Relaxed structures: Mg2SnSiP4

In Mg2SnSiP4, one Sn atom in 8 was replaced by Pb or Bi. All runs used one cell of 64 atoms, in which the atoms and the lattice relaxed.

Mg2SnSiP4 (I-4), relaxed in LC-ωPBE:
{"group": "I-4", "cell": {"a": 5.745, "c": 10.725}, "sites": [["Mg", "2a", 0, 0, 0], ["Mg", "2d", 0, 0.5, 0.75], ["P", "8g", 0.2242, 0.2699, 0.3671], ["Si", "2c", 0, 0.5, 0.25], ["Sn", "2b", 0, 0, 0.5]]}

Pb substituting for Sn in Mg2SnSiP4 (I-4), 1 in 8, relaxed in HSE06:
{"group": "I-4", "cell": {"a": 11.597, "c": 21.784}, "sites": [["Mg", "2c", 0, 0.5, 0.25], ["Mg", "2d", 0, 0.5, 0.75], ["Mg", "4e", 0, 0, 0.2499], ["Mg", "8g", 0.0003, 0.7502, 0.6248], ["Mg", "8g", 0.0003, 0.7492, 0.1261], ["Mg", "8g", 0.2492, 0.2495, 0.4998], ["P", "8g", 0.1128, 0.3644, 0.9332], ["P", "8g", 0.1128, 0.8646, 0.4331], ["P", "8g", 0.1132, 0.3647, 0.4328], ["P", "8g", 0.1139, 0.1374, 0.8169], ["P", "8g", 0.1139, 0.6374, 0.3165], ["P", "8g", 0.1146, 0.1367, 0.3168], ["P", "8g", 0.1152, 0.6357, 0.8165], ["P", "8g", 0.117, 0.8614, 0.9309], ["Pb", "2a", 0, 0, 0], ["Si", "8g", 0.0001, 0.2498, 0.3749], ["Si", "8g", 0.0007, 0.7486, 0.8745], ["Sn", "2b", 0, 0, 0.5], ["Sn", "4f", 0, 0.5, 0.0001], ["Sn", "8g", 0.2497, 0.25, 0.7501]]}

Pb substituting for Sn in Mg2SnSiP4 (I-4), 1 in 8, relaxed in PBEsol:
{"group": "I-4", "cell": {"a": 11.6, "c": 21.689}, "sites": [["Mg", "2c", 0, 0.5, 0.25], ["Mg", "2d", 0, 0.5, 0.75], ["Mg", "4e", 0, 0, 0.2499], ["Mg", "8g", 0.0003, 0.7502, 0.6247], ["Mg", "8g", 0.0004, 0.7492, 0.1263], ["Mg", "8g", 0.2492, 0.2495, 0.4997], ["P", "8g", 0.1133, 0.3643, 0.933], ["P", "8g", 0.1133, 0.8645, 0.433], ["P", "8g", 0.1136, 0.3646, 0.4326], ["P", "8g", 0.1137, 0.1371, 0.8171], ["P", "8g", 0.1138, 0.637, 0.3166], ["P", "8g", 0.1144, 0.1362, 0.317], ["P", "8g", 0.1152, 0.635, 0.8167], ["P", "8g", 0.1178, 0.8611, 0.9305], ["Pb", "2a", 0, 0, 0], ["Si", "8g", 0.0001, 0.2498, 0.3749], ["Si", "8g", 0.0008, 0.7485, 0.8744], ["Sn", "2b", 0, 0, 0.5], ["Sn", "4f", 0, 0.5, 0.0002], ["Sn", "8g", 0.2497, 0.2501, 0.7502]]}

Pb substituting for Sn in Mg2SnSiP4 (I-4), 1 in 8, relaxed in r2SCAN:
{"group": "I-4", "cell": {"a": 11.608, "c": 21.824}, "sites": [["Mg", "2c", 0, 0.5, 0.25], ["Mg", "2d", 0, 0.5, 0.75], ["Mg", "4e", 0, 0, 0.2499], ["Mg", "8g", 0.0003, 0.7502, 0.6248], ["Mg", "8g", 0.0004, 0.7492, 0.1261], ["Mg", "8g", 0.2492, 0.2494, 0.4997], ["P", "8g", 0.1131, 0.3642, 0.9331], ["P", "8g", 0.1131, 0.8644, 0.433], ["P", "8g", 0.1134, 0.3645, 0.4327], ["P", "8g", 0.1137, 0.1372, 0.817], ["P", "8g", 0.1137, 0.6372, 0.3165], ["P", "8g", 0.1144, 0.1364, 0.3169], ["P", "8g", 0.1151, 0.6353, 0.8166], ["P", "8g", 0.1176, 0.8608, 0.9306], ["Pb", "2a", 0, 0, 0], ["Si", "8g", 0.0001, 0.2498, 0.3749], ["Si", "8g", 0.0008, 0.7485, 0.8744], ["Sn", "2b", 0, 0, 0.5], ["Sn", "4f", 0, 0.5, 0.0001], ["Sn", "8g", 0.2497, 0.25, 0.7501]]}

Pb substituting for Sn in Mg2SnSiP4 (I-4), 1 in 8, relaxed in r2SCAN+rVV10:
{"group": "I-4", "cell": {"a": 11.587, "c": 21.739}, "sites": [["Mg", "2c", 0, 0.5, 0.25], ["Mg", "2d", 0, 0.5, 0.75], ["Mg", "4e", 0, 0, 0.2499], ["Mg", "8g", 0.0003, 0.7502, 0.6248], ["Mg", "8g", 0.0004, 0.7492, 0.1262], ["Mg", "8g", 0.2492, 0.2495, 0.4997], ["P", "8g", 0.1132, 0.3642, 0.9331], ["P", "8g", 0.1133, 0.8644, 0.4331], ["P", "8g", 0.1136, 0.3645, 0.4327], ["P", "8g", 0.1137, 0.137, 0.817], ["P", "8g", 0.1137, 0.637, 0.3165], ["P", "8g", 0.1144, 0.1362, 0.3169], ["P", "8g", 0.1151, 0.6351, 0.8166], ["P", "8g", 0.1178, 0.8609, 0.9306], ["Pb", "2a", 0, 0, 0], ["Si", "8g", 0.0001, 0.2498, 0.3749], ["Si", "8g", 0.0008, 0.7485, 0.8744], ["Sn", "2b", 0, 0, 0.5], ["Sn", "4f", 0, 0.5, 0.0002], ["Sn", "8g", 0.2497, 0.25, 0.7501]]}

Pb substituting for Sn in Mg2SnSiP4 (I-4), 1 in 8, relaxed in LC-ωPBE:
{"group": "I-4", "cell": {"a": 11.495, "c": 21.487}, "sites": [["Mg", "2c", 0, 0.5, 0.25], ["Mg", "2d", 0, 0.5, 0.75], ["Mg", "4e", 0, 0, 0.2499], ["Mg", "8g", 0.0002, 0.7493, 0.1259], ["Mg", "8g", 0.0002, 0.7501, 0.6248], ["Mg", "8g", 0.2493, 0.2496, 0.4998], ["P", "8g", 0.1118, 0.8652, 0.4335], ["P", "8g", 0.1118, 0.365, 0.9336], ["P", "8g", 0.112, 0.3652, 0.4333], ["P", "8g", 0.1145, 0.6384, 0.3161], ["P", "8g", 0.1146, 0.1384, 0.8165], ["P", "8g", 0.1152, 0.1378, 0.3164], ["P", "8g", 0.1152, 0.8625, 0.9317], ["P", "8g", 0.1155, 0.637, 0.8162], ["Pb", "2a", 0, 0, 0], ["Si", "8g", 0.0001, 0.2498, 0.3749], ["Si", "8g", 0.0005, 0.7489, 0.8746], ["Sn", "2b", 0, 0, 0.5], ["Sn", "4f", 0, 0.5, 0.0001], ["Sn", "8g", 0.2498, 0.25, 0.7501]]}

Bi substituting for Sn in Mg2SnSiP4 (I-4), 1 in 8, spin-polarized, relaxed in HSE06:
{"group": "I-4", "cell": {"a": 11.603, "c": 21.845}, "sites": [["Bi", "2a", 0, 0, 0], ["Mg", "2c", 0, 0.5, 0.25], ["Mg", "2d", 0, 0.5, 0.75], ["Mg", "4e", 0, 0, 0.2499], ["Mg", "8g", 0.0005, 0.7505, 0.6246], ["Mg", "8g", 0.0007, 0.7484, 0.1271], ["Mg", "8g", 0.2485, 0.2487, 0.4994], ["P", "8g", 0.1123, 0.3644, 0.9331], ["P", "8g", 0.1125, 0.8646, 0.4332], ["P", "8g", 0.1131, 0.3649, 0.4326], ["P", "8g", 0.1131, 0.1381, 0.817], ["P", "8g", 0.1134, 0.6379, 0.316], ["P", "8g", 0.1147, 0.1367, 0.3168], ["P", "8g", 0.116, 0.634, 0.8159], ["P", "8g", 0.1211, 0.8574, 0.9286], ["Si", "8g", 0.0002, 0.2497, 0.3748], ["Si", "8g", 0.0019, 0.7468, 0.8737], ["Sn", "2b", 0, 0, 0.5], ["Sn", "4f", 0, 0.5, 0.0002], ["Sn", "8g", 0.2493, 0.25, 0.7502]]}

Bi substituting for Sn in Mg2SnSiP4 (I-4), 1 in 8, spin-polarized, relaxed in PBEsol:
{"group": "I-4", "cell": {"a": 11.604, "c": 21.748}, "sites": [["Bi", "2a", 0, 0, 0], ["Mg", "2c", 0, 0.5, 0.25], ["Mg", "2d", 0, 0.5, 0.75], ["Mg", "4e", 0, 0, 0.2498], ["Mg", "8g", 0.0005, 0.7505, 0.6245], ["Mg", "8g", 0.0009, 0.7484, 0.1272], ["Mg", "8g", 0.2486, 0.2488, 0.4994], ["P", "8g", 0.1127, 0.3642, 0.9329], ["P", "8g", 0.113, 0.1376, 0.8172], ["P", "8g", 0.1132, 0.8644, 0.433], ["P", "8g", 0.1133, 0.6374, 0.3162], ["P", "8g", 0.1136, 0.3647, 0.4324], ["P", "8g", 0.1145, 0.1362, 0.317], ["P", "8g", 0.1159, 0.6336, 0.8161], ["P", "8g", 0.1218, 0.8573, 0.9283], ["Si", "8g", 0.0001, 0.2497, 0.3749], ["Si", "8g", 0.0019, 0.7469, 0.8737], ["Sn", "2b", 0, 0, 0.5], ["Sn", "4f", 0, 0.5, 0.0002], ["Sn", "8g", 0.2494, 0.25, 0.7503]]}

Bi substituting for Sn in Mg2SnSiP4 (I-4), 1 in 8, spin-polarized, relaxed in r2SCAN:
{"group": "I-4", "cell": {"a": 11.613, "c": 21.884}, "sites": [["Bi", "2a", 0, 0, 0], ["Mg", "2c", 0, 0.5, 0.25], ["Mg", "2d", 0, 0.5, 0.75], ["Mg", "4e", 0, 0, 0.2499], ["Mg", "8g", 0.0005, 0.7505, 0.6246], ["Mg", "8g", 0.0008, 0.7484, 0.1271], ["Mg", "8g", 0.2485, 0.2486, 0.4994], ["P", "8g", 0.1126, 0.3642, 0.933], ["P", "8g", 0.1128, 0.8645, 0.4331], ["P", "8g", 0.113, 0.1377, 0.8171], ["P", "8g", 0.1132, 0.6376, 0.3161], ["P", "8g", 0.1134, 0.3646, 0.4325], ["P", "8g", 0.1145, 0.1364, 0.3169], ["P", "8g", 0.1158, 0.6337, 0.816], ["P", "8g", 0.1215, 0.8571, 0.9284], ["Si", "8g", 0.0002, 0.2497, 0.3748], ["Si", "8g", 0.0019, 0.7468, 0.8737], ["Sn", "2b", 0, 0, 0.5], ["Sn", "4f", 0, 0.5, 0.0002], ["Sn", "8g", 0.2493, 0.25, 0.7503]]}

Bi substituting for Sn in Mg2SnSiP4 (I-4), 1 in 8, spin-polarized, relaxed in r2SCAN+rVV10:
{"group": "I-4", "cell": {"a": 11.592, "c": 21.8}, "sites": [["Bi", "2a", 0, 0, 0], ["Mg", "2c", 0, 0.5, 0.25], ["Mg", "2d", 0, 0.5, 0.75], ["Mg", "4e", 0, 0, 0.2499], ["Mg", "8g", 0.0005, 0.7505, 0.6246], ["Mg", "8g", 0.0008, 0.7484, 0.1271], ["Mg", "8g", 0.2485, 0.2487, 0.4994], ["P", "8g", 0.1127, 0.3642, 0.9331], ["P", "8g", 0.1129, 0.1376, 0.8171], ["P", "8g", 0.113, 0.8644, 0.4331], ["P", "8g", 0.1133, 0.6375, 0.3161], ["P", "8g", 0.1136, 0.3647, 0.4325], ["P", "8g", 0.1145, 0.1362, 0.3169], ["P", "8g", 0.1158, 0.6335, 0.816], ["P", "8g", 0.1218, 0.8572, 0.9284], ["Si", "8g", 0.0002, 0.2497, 0.3748], ["Si", "8g", 0.0019, 0.7468, 0.8737], ["Sn", "2b", 0, 0, 0.5], ["Sn", "4f", 0, 0.5, 0.0002], ["Sn", "8g", 0.2493, 0.25, 0.7503]]}

Bi substituting for Sn in Mg2SnSiP4 (I-4), 1 in 8, spin-polarized, relaxed in LC-ωPBE:
{"group": "I-4", "cell": {"a": 11.502, "c": 21.555}, "sites": [["Bi", "2a", 0, 0, 0], ["Mg", "2c", 0, 0.5, 0.25], ["Mg", "2d", 0, 0.5, 0.75], ["Mg", "4e", 0, 0, 0.2499], ["Mg", "8g", 0.0004, 0.7504, 0.6247], ["Mg", "8g", 0.0005, 0.7484, 0.1271], ["Mg", "8g", 0.2484, 0.2486, 0.4994], ["P", "8g", 0.1111, 0.365, 0.9336], ["P", "8g", 0.1112, 0.8653, 0.4336], ["P", "8g", 0.112, 0.3654, 0.433], ["P", "8g", 0.1137, 0.1391, 0.8166], ["P", "8g", 0.114, 0.6391, 0.3155], ["P", "8g", 0.1154, 0.1379, 0.3163], ["P", "8g", 0.1164, 0.6351, 0.8154], ["P", "8g", 0.12, 0.858, 0.9291], ["Si", "8g", 0.0003, 0.2497, 0.3748], ["Si", "8g", 0.0018, 0.7467, 0.8737], ["Sn", "2b", 0, 0, 0.5], ["Sn", "4f", 0, 0.5, 0.0003], ["Sn", "8g", 0.2492, 0.25, 0.7503]]}
